Relaxed structures: Y8GaSb3Te4

In Y8GaSb3Te4, one Sb atom in 6 was replaced by Sn or Pb. All runs used one cell of 32 atoms, in which the atoms and the lattice relaxed.

Y8GaSb3Te4 (R-3m), relaxed in r2SCAN+rVV10:
{"group": "R-3m", "cell": {"a": 8.684, "c": 21.329}, "sites": [["Ga", "3a", 0, 0, 0], ["Sb", "9e", 0, 0.5, 0], ["Te", "3b", 0, 0, 0.5], ["Te", "9d", 0, 0.5, 0.5], ["Y", "6c", 0, 0, 0.254], ["Y", "18h", 0.0145, 0.5073, 0.7434]]}

Y8GaSb3Te4 (R-3m), relaxed in HSE06:
{"group": "R-3m", "cell": {"a": 8.696, "c": 21.342}, "sites": [["Ga", "3a", 0, 0, 0], ["Sb", "9e", 0, 0.5, 0], ["Te", "3b", 0, 0, 0.5], ["Te", "9d", 0, 0.5, 0.5], ["Y", "6c", 0, 0, 0.2541], ["Y", "18h", 0.0145, 0.5072, 0.7434]]}

Y8GaSb3Te4 (R-3m), relaxed in HSEsol:
{"group": "R-3m", "cell": {"a": 8.613, "c": 21.121}, "sites": [["Ga", "3a", 0, 0, 0], ["Sb", "9e", 0, 0.5, 0], ["Te", "3b", 0, 0, 0.5], ["Te", "9d", 0, 0.5, 0.5], ["Y", "6c", 0, 0, 0.2538], ["Y", "18h", 0.014, 0.507, 0.7437]]}

Sn substituting for Sb in Y8GaSb3Te4 (R-3m), 1 in 6, relaxed in r2SCAN:
{"group": "C2/m", "cell": {"a": 15.12, "b": 8.723, "c": 15.169, "beta": 109.37}, "sites": [["Ga", "2a", 0, 0, 0], ["Ga", "2d", 0, 0.5, 0.5], ["Sb", "2b", 0, 0.5, 0], ["Sb", "4e", 0.25, 0.25, 0], ["Sb", "4f", 0.25, 0.25, 0.5], ["Sn", "2c", 0, 0, 0.5], ["Te", "4i", 0.2491, 0.5, 0.2491], ["Te", "4i", 0.2499, 0.5, 0.7493], ["Te", "8j", 0.0001, 0.2506, 0.7506], ["Y", "4i", 0.121, 0.5, 0.3856], ["Y", "4i", 0.1211, 0, 0.8851], ["Y", "4i", 0.1254, 0, 0.3824], ["Y", "4i", 0.1273, 0.5, 0.8813], ["Y", "8j", 0.1174, 0.2581, 0.6144], ["Y", "8j", 0.1181, 0.2389, 0.1151]]}

Sn substituting for Sb in Y8GaSb3Te4 (R-3m), 1 in 6, relaxed in PBEsol:
{"group": "C2/m", "cell": {"a": 14.891, "b": 8.587, "c": 14.922, "beta": 109.38}, "sites": [["Ga", "2a", 0, 0, 0], ["Ga", "2d", 0, 0.5, 0.5], ["Sb", "2b", 0, 0.5, 0], ["Sb", "4e", 0.25, 0.25, 0], ["Sb", "4f", 0.25, 0.25, 0.5], ["Sn", "2c", 0, 0, 0.5], ["Te", "4i", 0.2493, 0.5, 0.2494], ["Te", "4i", 0.2499, 0.5, 0.7492], ["Te", "8j", 0.0001, 0.2505, 0.7503], ["Y", "4i", 0.1216, 0, 0.8833], ["Y", "4i", 0.1218, 0.5, 0.3836], ["Y", "4i", 0.1255, 0, 0.3809], ["Y", "4i", 0.1268, 0.5, 0.88], ["Y", "8j", 0.119, 0.2569, 0.6166], ["Y", "8j", 0.1192, 0.2406, 0.1168]]}

Sn substituting for Sb in Y8GaSb3Te4 (R-3m), 1 in 6, relaxed in r2SCAN+rVV10:
{"group": "C2/m", "cell": {"a": 15.052, "b": 8.683, "c": 15.095, "beta": 109.38}, "sites": [["Ga", "2a", 0, 0, 0], ["Ga", "2d", 0, 0.5, 0.5], ["Sb", "2b", 0, 0.5, 0], ["Sb", "4e", 0.25, 0.25, 0], ["Sb", "4f", 0.25, 0.25, 0.5], ["Sn", "2c", 0, 0, 0.5], ["Te", "4i", 0.2491, 0.5, 0.2492], ["Te", "4i", 0.2498, 0.5, 0.7493], ["Te", "8j", 0.0001, 0.2506, 0.7505], ["Y", "4i", 0.1211, 0.5, 0.3852], ["Y", "4i", 0.1211, 0, 0.8847], ["Y", "4i", 0.1254, 0, 0.382], ["Y", "4i", 0.1271, 0.5, 0.8809], ["Y", "8j", 0.1177, 0.2579, 0.6149], ["Y", "8j", 0.1183, 0.2392, 0.1155]]}

Sn substituting for Sb in Y8GaSb3Te4 (R-3m), 1 in 6, relaxed in HSE06:
{"group": "C2/m", "cell": {"a": 15.078, "b": 8.699, "c": 15.108, "beta": 109.4}, "sites": [["Ga", "2a", 0, 0, 0], ["Ga", "2d", 0, 0.5, 0.5], ["Sb", "2b", 0, 0.5, 0], ["Sb", "4e", 0.25, 0.25, 0], ["Sb", "4f", 0.25, 0.25, 0.5], ["Sn", "2c", 0, 0, 0.5], ["Te", "4i", 0.249, 0.5, 0.2491], ["Te", "4i", 0.2498, 0.5, 0.7493], ["Te", "8j", 0.0001, 0.2506, 0.7506], ["Y", "4i", 0.1211, 0.5, 0.3854], ["Y", "4i", 0.1212, 0, 0.8848], ["Y", "4i", 0.1254, 0, 0.3823], ["Y", "4i", 0.1272, 0.5, 0.8811], ["Y", "8j", 0.1175, 0.2579, 0.6146], ["Y", "8j", 0.1183, 0.2392, 0.1154]]}

Pb substituting for Sb in Y8GaSb3Te4 (R-3m), 1 in 6, relaxed in r2SCAN:
{"group": "C2/m", "cell": {"a": 15.128, "b": 8.732, "c": 15.172, "beta": 109.38}, "sites": [["Ga", "2a", 0, 0, 0], ["Ga", "2d", 0, 0.5, 0.5], ["Pb", "2c", 0, 0, 0.5], ["Sb", "2b", 0, 0.5, 0], ["Sb", "4e", 0.25, 0.25, 0], ["Sb", "4f", 0.25, 0.25, 0.5], ["Te", "4i", 0.249, 0.5, 0.2491], ["Te", "4i", 0.25, 0, 0.2501], ["Te", "8j", 0.0001, 0.2506, 0.7506], ["Y", "4i", 0.1209, 0.5, 0.3855], ["Y", "4i", 0.1211, 0, 0.8851], ["Y", "4i", 0.1262, 0, 0.3817], ["Y", "4i", 0.1272, 0.5, 0.8815], ["Y", "8j", 0.1179, 0.2596, 0.615], ["Y", "8j", 0.1179, 0.239, 0.1149]]}

Pb substituting for Sb in Y8GaSb3Te4 (R-3m), 1 in 6, relaxed in PBEsol:
{"group": "C2/m", "cell": {"a": 14.902, "b": 8.597, "c": 14.926, "beta": 109.4}, "sites": [["Ga", "2a", 0, 0, 0], ["Ga", "2d", 0, 0.5, 0.5], ["Pb", "2c", 0, 0, 0.5], ["Sb", "2b", 0, 0.5, 0], ["Sb", "4e", 0.25, 0.25, 0], ["Sb", "4f", 0.25, 0.25, 0.5], ["Te", "4i", 0.2493, 0.5, 0.2494], ["Te", "4i", 0.2499, 0, 0.2499], ["Te", "8j", 0.0001, 0.2505, 0.7504], ["Y", "4i", 0.1216, 0, 0.8834], ["Y", "4i", 0.1217, 0.5, 0.3836], ["Y", "4i", 0.1265, 0, 0.3801], ["Y", "4i", 0.1267, 0.5, 0.8803], ["Y", "8j", 0.119, 0.2409, 0.1165], ["Y", "8j", 0.1197, 0.2587, 0.6173]]}

Pb substituting for Sb in Y8GaSb3Te4 (R-3m), 1 in 6, relaxed in r2SCAN+rVV10:
{"group": "C2/m", "cell": {"a": 15.059, "b": 8.692, "c": 15.097, "beta": 109.39}, "sites": [["Ga", "2a", 0, 0, 0], ["Ga", "2d", 0, 0.5, 0.5], ["Pb", "2c", 0, 0, 0.5], ["Sb", "2b", 0, 0.5, 0], ["Sb", "4e", 0.25, 0.25, 0], ["Sb", "4f", 0.25, 0.25, 0.5], ["Te", "4i", 0.2491, 0.5, 0.2492], ["Te", "4i", 0.25, 0, 0.2501], ["Te", "8j", 0.0001, 0.2506, 0.7505], ["Y", "4i", 0.1211, 0.5, 0.3851], ["Y", "4i", 0.1211, 0, 0.8847], ["Y", "4i", 0.1261, 0, 0.3813], ["Y", "4i", 0.127, 0.5, 0.8811], ["Y", "8j", 0.1182, 0.2593, 0.6154], ["Y", "8j", 0.1182, 0.2394, 0.1153]]}

Pb substituting for Sb in Y8GaSb3Te4 (R-3m), 1 in 6, relaxed in HSE06:
{"group": "C2/m", "cell": {"a": 15.086, "b": 8.709, "c": 15.11, "beta": 109.42}, "sites": [["Ga", "2a", 0, 0, 0], ["Ga", "2d", 0, 0.5, 0.5], ["Pb", "2c", 0, 0, 0.5], ["Sb", "2b", 0, 0.5, 0], ["Sb", "4e", 0.25, 0.25, 0], ["Sb", "4f", 0.25, 0.25, 0.5], ["Te", "4i", 0.249, 0.5, 0.249], ["Te", "4i", 0.25, 0, 0.2501], ["Te", "8j", 0.0001, 0.2507, 0.7506], ["Y", "4i", 0.1211, 0.5, 0.3853], ["Y", "4i", 0.1212, 0, 0.8849], ["Y", "4i", 0.1262, 0, 0.3816], ["Y", "4i", 0.1271, 0.5, 0.8814], ["Y", "8j", 0.118, 0.2594, 0.6151], ["Y", "8j", 0.1181, 0.2394, 0.1151]]}

Pb substituting for Sb in Y8GaSb3Te4 (R-3m), 1 in 6, relaxed in HSEsol:
{"group": "C2/m", "cell": {"a": 14.942, "b": 8.622, "c": 14.954, "beta": 109.42}, "sites": [["Ga", "2a", 0, 0, 0], ["Ga", "2d", 0, 0.5, 0.5], ["Pb", "2c", 0, 0, 0.5], ["Sb", "2b", 0, 0.5, 0], ["Sb", "4e", 0.25, 0.25, 0], ["Sb", "4f", 0.25, 0.25, 0.5], ["Te", "4i", 0.2491, 0.5, 0.2492], ["Te", "4i", 0.25, 0, 0.2501], ["Te", "8j", 0.0001, 0.2506, 0.7505], ["Y", "4i", 0.1212, 0.5, 0.3847], ["Y", "4i", 0.1213, 0, 0.8843], ["Y", "4i", 0.1262, 0, 0.381], ["Y", "4i", 0.1269, 0.5, 0.8808], ["Y", "8j", 0.1184, 0.2398, 0.1157], ["Y", "8j", 0.1186, 0.259, 0.6159]]}
